Relaxed structures: Cu2ZnGeSe4

A uniaxial stress strained Cu2ZnGeSe4 along [110]. Positive strain is tensile. The atoms and the rest of the lattice relaxed, so that the only stress is the imposed one.

Cu2ZnGeSe4 (I-4), -1% uniaxial strain along [110], relaxed in PBEsol (GPAW):
{"group": "C2", "cell": {"a": 7.801, "b": 11.145, "c": 5.544, "beta": 134.71}, "sites": [["Cu", "2a", 0, 0.9994, 0], ["Cu", "2b", 0, 0.2496, 0.5], ["Ge", "2b", 0, 0.7497, 0.5], ["Se", "4c", 0.243, 0.1254, 0.9957], ["Se", "4c", 0.2474, 0.8756, 0.4903], ["Zn", "2a", 0, 0.4995, 0]]}

Cu2ZnGeSe4 (I-4), -2% uniaxial strain along [110], relaxed in PBEsol (GPAW):
{"group": "C2", "cell": {"a": 7.723, "b": 11.213, "c": 5.516, "beta": 134.41}, "sites": [["Cu", "2a", 0, 0.9987, 0], ["Cu", "2b", 0, 0.249, 0.5], ["Ge", "2b", 0, 0.7494, 0.5], ["Se", "4c", 0.2429, 0.126, 0.9956], ["Se", "4c", 0.2477, 0.876, 0.4903], ["Zn", "2a", 0, 0.4989, 0]]}

Cu2ZnGeSe4 (I-4), -3% uniaxial strain along [110], relaxed in PBEsol (GPAW):
{"group": "C2", "cell": {"a": 7.644, "b": 11.281, "c": 5.488, "beta": 134.11}, "sites": [["Cu", "2a", 0, 0.998, 0], ["Cu", "2b", 0, 0.2484, 0.5], ["Ge", "2b", 0, 0.7492, 0.5], ["Se", "4c", 0.2427, 0.1265, 0.9955], ["Se", "4c", 0.2482, 0.8764, 0.4902], ["Zn", "2a", 0, 0.4984, 0]]}

Cu2ZnGeSe4 (I-4), -3% uniaxial strain along [110], other dimensions held, relaxed in PBEsol (GPAW):
{"group": "C2", "cell": {"a": 7.644, "b": 11.077, "c": 5.489, "beta": 134.13}, "sites": [["Cu", "2a", 0, 0.9979, 0], ["Cu", "2b", 0, 0.2484, 0.5], ["Ge", "2b", 0, 0.7491, 0.5], ["Se", "4c", 0.2429, 0.1264, 0.9956], ["Se", "4c", 0.2482, 0.8768, 0.4905], ["Zn", "2a", 0, 0.4983, 0]]}
